Relaxed structures: LaYAl2O6

Biaxial strain was applied to LaYAl2O6 in the (10-10) plane. Positive strain is tensile. The atoms and the rest of the lattice relaxed, so that the only stress is the imposed one.

LaYAl2O6 (R32), -0.75% biaxial strain in the (10-10) plane, relaxed in PBE:
{"group": "C2", "cell": {"a": 9.156, "b": 5.324, "c": 5.306, "beta": 124.22}, "sites": [["Al", "4c", 0.2497, 0, 0.7502], ["La", "2b", 0, 0.5011, 0.5], ["O", "2a", 0, 0.4258, 0], ["O", "2b", 0, 0.0513, 0.5], ["O", "4c", 0.2135, 0.7853, 0.4284], ["O", "4c", 0.2225, 0.7272, 0.9495], ["Y", "2a", 0, 0.9967, 0]]}

LaYAl2O6 (R32), +0.75% biaxial strain in the (10-10) plane, relaxed in PBE (doubtful: the cells may differ in a second way, such as a distortion that only some of them made, so their differences needn't come from the stated change):
{"group": "C2", "cell": {"a": 9.242, "b": 5.404, "c": 5.341, "beta": 125.13}, "sites": [["Al", "4c", 0.2497, 0.9997, 0.7492], ["La", "2b", 0, 0.5019, 0.5], ["O", "2a", 0, 0.5572, 0], ["O", "2b", 0, 0.9605, 0.5], ["O", "4c", 0.2182, 0.2048, 0.0146], ["O", "4c", 0.2389, 0.2928, 0.5307], ["Y", "2a", 0, 0.9859, 0]]}

LaYAl2O6 (R32), +1.5% biaxial strain in the (10-10) plane, relaxed in PBE (doubtful: the cells may differ in a second way, such as a distortion that only some of them made, so their differences needn't come from the stated change):
{"group": "C2", "cell": {"a": 9.202, "b": 5.444, "c": 5.367, "beta": 124.92}, "sites": [["Al", "4c", 0.2496, 0.9997, 0.7492], ["La", "2b", 0, 0.5032, 0.5], ["O", "2a", 0, 0.5569, 0], ["O", "2b", 0, 0.961, 0.5], ["O", "4c", 0.2184, 0.2038, 0.0159], ["O", "4c", 0.24, 0.2942, 0.533], ["Y", "2a", 0, 0.9834, 0]]}

LaYAl2O6 (R32), +1.5% biaxial strain in the (10-10) plane, other dimensions held, relaxed in PBE (doubtful: the cells may differ in a second way, such as a distortion that only some of them made, so their differences needn't come from the stated change):
{"group": "C2", "cell": {"a": 9.291, "b": 5.444, "c": 5.381, "beta": 125.14}, "sites": [["Al", "4c", 0.2496, 0.9996, 0.749], ["La", "2b", 0, 0.5023, 0.5], ["O", "2a", 0, 0.5587, 0], ["O", "2b", 0, 0.959, 0.5], ["O", "4c", 0.2175, 0.2039, 0.0148], ["O", "4c", 0.2386, 0.2941, 0.5315], ["Y", "2a", 0, 0.9848, 0]]}
